Computed properties of Al4Ga4P5As3 (Cm)

Al4Ga4P5As3 was derived from In4Ga4P5As3 (Cm; itself made from InP by substitution) by rearranging the P and As atoms into a pattern of space group Cm, then replacing In by Al.

Method
The geometry is from PBE (VASP, 450 eV cutoff) under symmetry constraints. Single-point runs followed with the hybrid HSE06@PBE (GPAW). Values from the machine-learned potential PET-OMat-S follow a separate relaxation.

Computing times, on virtual CPUs of a shared server
Method | k-points | One run
PBE (VASP) | 4×4×5 | not given
r2SCAN+D3(BJ) (GPAW) | 4×4×5 | 20 min on 8 CPUs
HSE06@PBE (GPAW) | 2×2×3 | 2 min on 2 CPUs
PET-OMat-S | n/a | under 1 s on 1 CPU
One run is the wall time to compute the 16-atom cell from scratch, at fixed geometry with those k-points, plus any analysis of its bands, orbitals and charges, which differs between methods.

The HSE06@PBE k-mesh misses a band edge, which was reached by a step of 0.30 eV along the PBE bands. The formation energy's elemental references include orthorhombic P.

Structure
The crystal is monoclinic, Cm (No. 8), with a = 13.695 Å, b = 7.910 Å, c = 6.846 Å, β = 109.4°. Its sites are P 4b (0.3129, 0.252, 0.379), 2a (0.8135, 0, 0.879), 4b (0.0629, 0.250, 0.879); As 2a (0.3135, 0, 0.877), 2a (0.0627, 0, 0.376), 2a (0.5647, 0, 0.379); Ga 4b (0.2497, 0.255, 0.005), 4b (0.4985, 0.250, 0.508); Al 2a (0.5035, 0, 0.999), 2a (0.9988, 0, 0.995), 2a (0.2529, 0, 0.495), 2a (0.7549, 0, 0.509).

Stability
At 0 K, PET-OMat-S finds no imaginary vibration in a supercell of 32 atoms.

Properties
Property | PBE | HSE06@PBE | PET-OMat-S
Band gap (eV) | 1.31 | 1.98 | n/a
Formation energy (eV/atom) | −0.475 | n/a | −0.472
Volume per atom (Å³) | 21.86 | n/a | 21.87
Bulk modulus (GPa) | n/a | n/a | 72

In PBE the gap is direct; the valence edge is mainly As p and P p.